Relaxed structures from a DFT study of Na on C's site in C (Fd-3m)

They can include metastable forms, forms that only their symmetry keeps from distorting, and reference structures, such as a clean host or a free molecule. Many lattices were held, and may come from another functional.

A supercell with the defect (63 C and 1 Na atoms, charge +1, net moment 2 μB), relaxed in r2SCAN:
64
Lattice="0 0 7.1222 0 -7.1222 0 7.1222 0 0" pbc="T T T"
Na 0.485 -6.676 0.446
C 4.006 -6.677 0.445
C 2.248 -4.875 0.433
C 0.446 -3.116 0.445
C 4.009 -3.116 0.445
C 5.773 -1.349 0.435
C 5.772 -4.883 0.456
C 2.248 -1.357 0.457
C 3.116 -5.792 1.33
C 1.331 -4.006 1.33
C 4.873 -3.984 1.34
C 3.139 -2.25 1.337
C 6.683 -2.227 1.331
C 4.894 -0.441 1.332
C 6.471 -5.588 1.534
C 1.55 -0.663 1.553
C 2.248 -6.689 2.248
C 5.772 -6.666 2.239
C 0.436 -4.887 2.236
C 3.997 -4.895 2.227
C 2.227 -3.126 2.228
C 5.785 -3.108 2.227
C 0.458 -1.359 2.249
C 4.016 -1.338 2.228
C 1.331 -5.793 3.117
C 4.873 -5.782 3.138
C 3.113 -4.008 3.114
C 6.67 -3.985 3.137
C 1.335 -2.25 3.14
C 4.898 -2.224 3.114
C 3.139 -0.447 3.14
C 6.683 -0.441 3.117
C 0.446 -6.677 4.006
C 4.009 -6.677 4.006
C 2.227 -4.894 3.996
C 5.785 -4.895 4.015
C 0.447 -3.116 4.006
C 4.006 -3.116 4.006
C 2.227 -1.338 4.016
C 5.785 -1.336 3.998
C 3.139 -5.785 4.872
C 6.683 -5.791 4.895
C 1.335 -3.982 4.872
C 4.898 -4.008 4.899
C 3.113 -2.224 4.899
C 6.67 -2.247 4.876
C 1.332 -0.439 4.896
C 4.873 -0.45 4.875
C 2.248 -6.665 5.765
C 5.773 -6.688 5.774
C 0.458 -4.873 5.763
C 4.016 -4.894 5.785
C 2.227 -3.106 5.785
C 5.785 -3.124 5.786
C 0.436 -1.345 5.777
C 3.998 -1.337 5.785
C 1.551 -5.569 6.459
C 6.472 -0.643 6.479
C 4.894 -5.791 6.681
C 3.139 -3.982 6.676
C 6.683 -4.005 6.682
C 1.332 -2.226 6.683
C 4.873 -2.248 6.673
C 3.116 -0.44 6.682

A supercell with the defect (215 C and 1 Na atoms, charge +1, net moment 2 μB), relaxed in r2SCAN:
216
Lattice="0 0 10.6834 0 -10.6834 0 10.6834 0 0" pbc="T T T"
C 4.012 -10.239 0.444
C 7.561 -10.238 0.445
C 5.787 -8.455 0.445
C 2.251 -8.432 0.434
C 0.445 -6.671 0.445
C 4.021 -6.663 0.444
C 7.552 -6.661 0.445
C 2.228 -4.897 0.445
C 5.787 -4.896 0.445
C 9.346 -4.896 0.445
C 0.446 -3.122 0.445
C 4.022 -3.132 0.445
C 7.555 -3.129 0.445
C 9.326 -1.358 0.436
C 5.787 -1.338 0.445
Na 0.452 -10.225 0.46
C 9.319 -8.429 0.457
C 2.254 -1.364 0.456
C 3.122 -9.353 1.33
C 6.672 -9.345 1.338
C 1.33 -7.561 1.33
C 4.898 -7.564 1.335
C 8.422 -7.532 1.34
C 3.119 -5.785 1.335
C 6.67 -5.779 1.336
C 10.236 -5.782 1.338
C 1.338 -4.012 1.337
C 4.904 -4.013 1.336
C 8.455 -4.008 1.336
C 3.15 -2.261 1.34
C 6.675 -2.228 1.336
C 10.243 -2.233 1.332
C 4.901 -0.447 1.337
C 8.45 -0.44 1.332
C 10.014 -9.129 1.554
C 1.552 -0.667 1.551
C 5.787 -10.238 2.227
C 4.006 -8.458 2.225
C 7.551 -8.45 2.233
C 2.226 -6.677 2.225
C 5.784 -6.674 2.228
C 9.34 -6.661 2.233
C 0.445 -4.897 2.228
C 4.009 -4.899 2.228
C 7.565 -4.894 2.228
C 2.234 -3.132 2.233
C 5.79 -3.119 2.228
C 9.348 -3.117 2.226
C 4.022 -1.343 2.232
C 7.567 -1.335 2.226
C 2.251 -10.249 2.251
C 9.319 -10.226 2.254
C 0.433 -8.43 2.252
C 0.458 -1.364 2.253
C 1.33 -9.353 3.122
C 4.898 -9.348 3.119
C 3.115 -7.569 3.114
C 6.669 -7.562 3.121
C 10.233 -7.533 3.15
C 1.336 -5.785 3.119
C 4.896 -5.787 3.117
C 8.453 -5.779 3.121
C 3.121 -4.014 3.121
C 6.678 -4.005 3.117
C 10.238 -4.009 3.119
C 4.904 -2.231 3.121
C 8.459 -2.224 3.115
C 3.149 -0.451 3.149
C 6.675 -0.445 3.119
C 10.243 -0.44 3.123
C 8.422 -9.342 3.151
C 1.341 -2.261 3.15
C 0.445 -10.238 4.012
C 4.021 -10.239 4.02
C 7.552 -10.238 4.022
C 2.226 -8.458 4.006
C 5.784 -8.455 4.009
C 9.34 -8.45 4.022
C 0.445 -6.662 4.021
C 4.006 -6.677 4.006
C 7.564 -6.674 4.009
C 2.228 -4.9 4.009
C 5.787 -4.896 4.007
C 9.346 -4.894 4.009
C 0.446 -3.132 4.021
C 4.009 -3.119 4.009
C 7.568 -3.116 4.006
C 2.233 -1.343 4.021
C 5.79 -1.338 4.009
C 9.348 -1.335 4.006
C 3.119 -9.348 4.898
C 6.67 -9.346 4.904
C 10.236 -9.345 4.901
C 1.336 -7.564 4.898
C 4.896 -7.566 4.896
C 8.453 -7.562 4.904
C 3.117 -5.787 4.896
C 6.676 -5.785 4.898
C 10.237 -5.779 4.903
C 1.337 -4.013 4.904
C 4.898 -4.007 4.898
C 8.456 -4.005 4.896
C 3.121 -2.231 4.904
C 6.678 -2.227 4.896
C 10.238 -2.228 4.899
C 1.338 -0.447 4.901
C 4.903 -0.446 4.903
C 8.455 -0.445 4.899
C 2.228 -10.238 5.786
C 5.787 -10.238 5.787
C 9.346 -10.238 5.787
C 0.445 -8.455 5.786
C 4.009 -8.455 5.784
C 7.565 -8.455 5.789
C 2.228 -6.674 5.784
C 5.787 -6.676 5.786
C 9.346 -6.674 5.789
C 0.445 -4.896 5.787
C 4.008 -4.897 5.786
C 7.567 -4.896 5.787
C 2.229 -3.119 5.789
C 5.787 -3.117 5.787
C 9.346 -3.118 5.784
C 0.446 -1.338 5.787
C 4.01 -1.338 5.789
C 7.565 -1.338 5.784
C 1.338 -9.345 6.671
C 4.904 -9.347 6.67
C 8.455 -9.347 6.675
C 3.121 -7.562 6.669
C 6.678 -7.565 6.678
C 10.238 -7.564 6.674
C 1.337 -5.78 6.67
C 4.898 -5.785 6.676
C 8.456 -5.787 6.678
C 3.118 -4.006 6.677
C 6.676 -4.007 6.676
C 10.237 -4.012 6.671
C 1.336 -2.228 6.675
C 4.897 -2.227 6.677
C 8.453 -2.23 6.67
C 3.119 -0.445 6.674
C 6.671 -0.446 6.671
C 10.237 -0.447 6.672
C 0.446 -10.238 7.561
C 4.022 -10.238 7.551
C 7.555 -10.238 7.554
C 2.234 -8.45 7.551
C 5.79 -8.455 7.564
C 9.348 -8.457 7.566
C 0.446 -6.662 7.551
C 4.009 -6.674 7.564
C 7.568 -6.677 7.567
C 2.229 -4.894 7.564
C 5.787 -4.896 7.566
C 9.346 -4.899 7.565
C 0.446 -3.129 7.554
C 4.007 -3.116 7.567
C 7.565 -3.118 7.565
C 2.227 -1.336 7.566
C 5.785 -1.338 7.565
C 9.342 -1.342 7.553
C 10.243 -9.351 8.449
C 3.15 -9.343 8.422
C 1.341 -7.533 8.422
C 10.233 -2.258 8.425
C 8.426 -0.451 8.426
C 1.333 -0.44 8.449
C 6.675 -9.347 8.455
C 4.904 -7.562 8.452
C 8.459 -7.568 8.459
C 3.121 -5.779 8.452
C 6.678 -5.787 8.456
C 10.238 -5.784 8.455
C 1.336 -4.008 8.455
C 4.897 -4.005 8.456
C 8.453 -4.013 8.453
C 3.116 -2.225 8.458
C 6.67 -2.23 8.453
C 4.899 -0.445 8.454
C 2.254 -10.227 9.319
C 5.787 -10.238 9.345
C 9.326 -10.246 9.325
C 4.022 -8.451 9.34
C 7.567 -8.457 9.348
C 0.458 -8.43 9.319
C 2.233 -6.662 9.34
C 5.79 -6.674 9.345
C 9.348 -6.677 9.348
C 0.446 -4.896 9.345
C 4.01 -4.894 9.345
C 7.565 -4.899 9.345
C 2.227 -3.117 9.347
C 5.785 -3.118 9.345
C 9.342 -3.13 9.341
C 0.437 -1.359 9.324
C 4.007 -1.335 9.347
C 7.553 -1.342 9.341
C 1.551 -9.133 10.017
C 10.031 -0.653 10.03
C 8.45 -9.351 10.243
C 4.901 -9.346 10.236
C 6.675 -7.564 10.238
C 10.243 -7.56 10.243
C 3.149 -7.535 10.232
C 1.338 -5.782 10.236
C 4.903 -5.78 10.237
C 8.455 -5.784 10.238
C 3.12 -4.009 10.238
C 6.671 -4.012 10.237
C 10.237 -4.011 10.236
C 8.426 -2.257 10.231
C 1.333 -2.234 10.243
C 4.899 -2.228 10.238
C 3.123 -0.441 10.242
C 6.673 -0.447 10.236

A supercell with the defect (63 C and 1 Na atoms, charge +1, net moment 2 μB), relaxed in HSE06:
64
Lattice="0 0 7.0868 0 -7.0868 0 7.0868 0 0" pbc="T T T"
C 3.987 -6.645 0.441
C 2.235 -4.853 0.436
C 0.445 -3.101 0.441
C 3.989 -3.1 0.443
C 2.24 -1.353 0.448
C 5.744 -1.345 0.437
Na 0.438 -6.624 0.462
C 5.735 -4.848 0.451
C 3.101 -5.761 1.324
C 1.324 -3.984 1.325
C 4.848 -3.961 1.33
C 3.123 -2.237 1.327
C 6.649 -2.215 1.326
C 4.87 -0.436 1.326
C 1.541 -0.655 1.536
C 6.419 -5.535 1.551
C 2.235 -6.65 2.232
C 5.735 -6.634 2.237
C 3.979 -4.87 2.215
C 0.434 -4.847 2.238
C 2.218 -3.11 2.214
C 5.757 -3.092 2.216
C 0.455 -1.353 2.236
C 3.996 -1.332 2.213
C 1.324 -5.761 3.101
C 4.848 -5.755 3.124
C 3.098 -3.987 3.098
C 6.643 -3.96 3.125
C 1.33 -2.238 3.123
C 4.874 -2.212 3.099
C 3.122 -0.446 3.121
C 6.649 -0.437 3.102
C 0.445 -6.645 3.985
C 3.989 -6.643 3.985
C 2.218 -4.871 3.976
C 5.757 -4.87 3.994
C 0.445 -3.1 3.985
C 3.988 -3.101 3.984
C 2.218 -1.333 3.992
C 5.759 -1.331 3.977
C 3.123 -5.758 4.849
C 1.33 -3.963 4.848
C 4.851 -0.447 4.85
C 6.649 -5.76 4.871
C 4.874 -3.987 4.874
C 3.099 -2.213 4.873
C 6.645 -2.235 4.851
C 1.327 -0.438 4.869
C 2.24 -6.637 5.733
C 5.744 -6.648 5.74
C 0.455 -4.849 5.733
C 0.439 -1.349 5.736
C 3.996 -4.872 5.754
C 2.218 -3.093 5.753
C 5.759 -3.109 5.754
C 3.98 -1.331 5.754
C 1.541 -5.549 6.43
C 6.439 -0.648 6.438
C 4.87 -5.76 6.649
C 3.122 -3.964 6.639
C 6.649 -3.984 6.648
C 1.327 -2.216 6.647
C 4.851 -2.236 6.638
C 3.103 -0.438 6.647

A supercell with the defect (63 C and 1 Na atoms, charge +1, net moment 2 μB), relaxed in PBEsol:
64
Lattice="0 0 7.1099 0 -7.1099 0 7.1099 0 0" pbc="T T T"
C 4 -6.666 0.443
C 2.239 -4.873 0.439
C 0.448 -3.11 0.443
C 4.003 -3.11 0.445
C 5.768 -1.345 0.439
Na 0.419 -6.655 0.454
C 5.757 -4.865 0.455
C 2.245 -1.353 0.453
C 3.111 -5.779 1.33
C 1.329 -3.997 1.33
C 4.865 -3.974 1.336
C 3.133 -2.243 1.331
C 6.672 -2.222 1.33
C 4.887 -0.436 1.33
C 1.542 -0.649 1.537
C 6.444 -5.551 1.557
C 2.239 -6.67 2.236
C 5.757 -6.654 2.244
C 0.436 -4.864 2.244
C 3.993 -4.886 2.223
C 2.226 -3.119 2.221
C 5.777 -3.101 2.223
C 0.461 -1.353 2.241
C 4.01 -1.336 2.22
C 1.329 -5.779 3.112
C 4.865 -5.773 3.135
C 3.109 -4 3.108
C 6.664 -3.973 3.136
C 1.336 -2.245 3.132
C 4.89 -2.219 3.107
C 3.132 -0.45 3.131
C 6.672 -0.438 3.111
C 0.448 -6.666 3.998
C 4.003 -6.663 3.999
C 2.226 -4.887 3.99
C 5.777 -4.886 4.007
C 0.447 -3.111 3.998
C 4.001 -3.111 3.998
C 2.225 -1.337 4.005
C 5.779 -1.336 3.988
C 3.133 -5.777 4.865
C 6.672 -5.779 4.887
C 1.336 -3.976 4.863
C 4.89 -4.001 4.889
C 3.108 -2.221 4.888
C 6.664 -2.244 4.865
C 4.866 -0.454 4.863
C 1.331 -0.439 4.885
C 2.245 -6.656 5.756
C 5.768 -6.67 5.764
C 0.461 -4.867 5.756
C 4.01 -4.889 5.773
C 2.225 -3.103 5.772
C 5.779 -3.12 5.772
C 0.439 -1.351 5.758
C 3.992 -1.336 5.773
C 1.542 -5.572 6.459
C 6.453 -0.657 6.451
C 4.887 -5.778 6.673
C 3.132 -3.978 6.659
C 6.672 -3.997 6.671
C 1.331 -2.224 6.669
C 4.866 -2.245 6.654
C 3.112 -0.439 6.67
